Relaxed structures: AuIn2

Hydrostatic pressure was applied to AuIn2. The atoms and the lattice relaxed at each pressure.

AuIn2 (Fm-3m), relaxed in WC (SIESTA):
{"group": "Fm-3m", "cell": {"a": 6.58}, "sites": [["Au", "4a", 0, 0, 0], ["In", "8c", 0.25, 0.25, 0.25]]}

AuIn2 (Fm-3m), at 2 GPa, relaxed in r2SCAN (our DFT code):
{"group": "Fm-3m", "cell": {"a": 6.509}, "sites": [["Au", "4a", 0, 0, 0], ["In", "8c", 0.25, 0.25, 0.25]]}

AuIn2 (Fm-3m), at 2 GPa, relaxed in WC (SIESTA):
{"group": "Fm-3m", "cell": {"a": 6.52}, "sites": [["Au", "4a", 0, 0, 0], ["In", "8c", 0.25, 0.25, 0.25]]}

AuIn2 (Fm-3m), at 4 GPa, relaxed in r2SCAN (our DFT code):
{"group": "Fm-3m", "cell": {"a": 6.458}, "sites": [["Au", "4a", 0, 0, 0], ["In", "8c", 0.25, 0.25, 0.25]]}

AuIn2 (Fm-3m), at 4 GPa, relaxed in WC (SIESTA):
{"group": "Fm-3m", "cell": {"a": 6.473}, "sites": [["Au", "4a", 0, 0, 0], ["In", "8c", 0.25, 0.25, 0.25]]}

AuIn2 (Fm-3m), at 8 GPa, relaxed in PBEsol (our DFT code):
{"group": "Fm-3m", "cell": {"a": 6.346}, "sites": [["Au", "4a", 0, 0, 0], ["In", "8c", 0.25, 0.25, 0.25]]}

AuIn2 (Fm-3m), at 8 GPa, relaxed in PBE (VASP):
{"group": "Fm-3m", "cell": {"a": 6.446}, "sites": [["Au", "4a", 0, 0, 0], ["In", "8c", 0.25, 0.25, 0.25]]}

AuIn2 (Fm-3m), at 8 GPa, relaxed in r2SCAN (our DFT code):
{"group": "Fm-3m", "cell": {"a": 6.376}, "sites": [["Au", "4a", 0, 0, 0], ["In", "8c", 0.25, 0.25, 0.25]]}

AuIn2 (Fm-3m), at 8 GPa, relaxed in WC (SIESTA):
{"group": "Fm-3m", "cell": {"a": 6.391}, "sites": [["Au", "4a", 0, 0, 0], ["In", "8c", 0.25, 0.25, 0.25]]}
